Computed properties of AgH4InO4 (P2/m)

This crystal was derived from CuH4BiO4 (P2/m; itself made from H2NiO2 by substitution) by replacing Cu by Ag, then replacing Bi by As, then replacing As by In.

Method
Structure relaxed by PBE+D3(BJ) in the program VASP. Also run on that structure: the hybrid HSE06@PBE (GPAW). Relaxed separately: the machine-learned potential SevenNet-l3i5+D3(BJ).

Computing times, on virtual CPUs of a shared server
Method | k-points | One run
PBE+D3(BJ) (VASP) | 6×8×4 | not given
MS2 (VASP) | 6×8×4 | not given
HSE06@PBE (GPAW) | 3×4×2 | 1.9 min on 2 CPUs
SevenNet-l3i5+D3(BJ) | n/a | under 1 s on 1 CPU
One run is the wall time to compute the 10-atom cell from scratch, at fixed geometry with those k-points, plus any analysis of its bands, orbitals and charges, which differs between methods.

A machine-learned potential finds that this structure, once disturbed, distorts and gains at least 30 meV per atom.

Structure
The crystal is monoclinic (P2/m). Its primitive cell in extended XYZ format, in Å:
10
Lattice="4.5684 0 -0.0226 0 3.4548 0 -0.012 0 6.4495" pbc="T T T"
H 2.066 0 4.158
H 2.514 1.727 5.097
H 2.042 1.727 1.33
H 2.491 0 2.269
O 1.09 0 4.091
O 3.486 1.727 5.052
O 1.07 1.727 1.375
O 3.467 0 2.336
Ag 0 0 0
In -0.006 1.727 3.225

In has 6 O at 2.14 to 2.22 Å; Ag has 6 O at 2.45 to 2.60 Å.

Properties
Property | PBE+D3(BJ) | HSE06@PBE | SevenNet-l3i5+D3(BJ)
Band gap (eV) | 0.40 | 2.09 | n/a
Formation energy (eV/atom) | −0.963 | n/a | −0.963
Volume per atom (Å³) | 10.18 | n/a | 10.14
Harmonic-mean electron mass (m_e) | 0.352 | n/a | n/a
Highest TO phonon at Γ (cm⁻¹) | 3708 | n/a | 3729

In PBE+D3(BJ) the gap is nearly direct; the valence edge is mainly Ag d and O p; the conduction edge is mainly O s, In s and Ag s.

Stability
At 0 K, PBE+D3(BJ) finds it unstable, with imaginary vibration at the zone centre (down to 196i cm⁻¹).